Relaxed structures: CsPbBr3

In CsPbBr3, every Br atom was replaced by Cl or I. Each began in the structure of CsPbBr3, and the atoms and the lattice relaxed within its symmetry.

CsPbBr3 (Pm-3m), unstable to distortion according to a learned potential, relaxed in LDA (GPAW):
{"group": "Pm-3m", "cell": {"a": 5.76}, "sites": [["Br", "3c", 0, 0.5, 0.5], ["Cs", "1a", 0, 0, 0], ["Pb", "1b", 0.5, 0.5, 0.5]]}

CsPbCl3 (Pm-3m), unstable to distortion according to a learned potential, relaxed in PBEsol (VASP):
{"group": "Pm-3m", "cell": {"a": 5.613}, "sites": [["Cl", "3c", 0, 0.5, 0.5], ["Cs", "1a", 0, 0, 0], ["Pb", "1b", 0.5, 0.5, 0.5]]}

CsPbCl3 (Pm-3m), unstable to distortion according to a learned potential, relaxed in LDA (GPAW):
{"group": "Pm-3m", "cell": {"a": 5.508}, "sites": [["Cl", "3c", 0, 0.5, 0.5], ["Cs", "1a", 0, 0, 0], ["Pb", "1b", 0.5, 0.5, 0.5]]}

CsPbCl3 (Pm-3m), unstable to distortion according to a learned potential, relaxed in r2SCAN+D3(BJ) (GPAW):
{"group": "Pm-3m", "cell": {"a": 5.63}, "sites": [["Cl", "3c", 0, 0.5, 0.5], ["Cs", "1a", 0, 0, 0], ["Pb", "1b", 0.5, 0.5, 0.5]]}

CsPbI3 (Pm-3m), unstable to distortion according to a learned potential, relaxed in PBEsol (VASP):
{"group": "Pm-3m", "cell": {"a": 6.239}, "sites": [["Cs", "1a", 0, 0, 0], ["I", "3c", 0, 0.5, 0.5], ["Pb", "1b", 0.5, 0.5, 0.5]]}

CsPbI3 (Pm-3m), unstable to distortion according to a learned potential, relaxed in LDA (GPAW):
{"group": "Pm-3m", "cell": {"a": 6.131}, "sites": [["Cs", "1a", 0, 0, 0], ["I", "3c", 0, 0.5, 0.5], ["Pb", "1b", 0.5, 0.5, 0.5]]}

CsPbI3 (Pm-3m), unstable to distortion according to a learned potential, relaxed in r2SCAN+D3(BJ) (GPAW):
{"group": "Pm-3m", "cell": {"a": 6.287}, "sites": [["Cs", "1a", 0, 0, 0], ["I", "3c", 0, 0.5, 0.5], ["Pb", "1b", 0.5, 0.5, 0.5]]}

CsPbI3 (Pm-3m), held on the lattice of CsPbBr3, relaxed in PBEsol (VASP):
{"group": "Pm-3m", "cell": {"a": 5.866}, "sites": [["Cs", "1a", 0, 0, 0], ["I", "3c", 0, 0.5, 0.5], ["Pb", "1b", 0.5, 0.5, 0.5]]}

CsPbI3 (Pm-3m), held on the lattice of CsPbBr3, relaxed in LDA (GPAW):
{"group": "Pm-3m", "cell": {"a": 5.761}, "sites": [["Cs", "1a", 0, 0, 0], ["I", "3c", 0, 0.5, 0.5], ["Pb", "1b", 0.5, 0.5, 0.5]]}

CsPbI3 (Pm-3m), held on the lattice of CsPbBr3, relaxed in r2SCAN+D3(BJ) (GPAW):
{"group": "Pm-3m", "cell": {"a": 5.894}, "sites": [["Cs", "1a", 0, 0, 0], ["I", "3c", 0, 0.5, 0.5], ["Pb", "1b", 0.5, 0.5, 0.5]]}
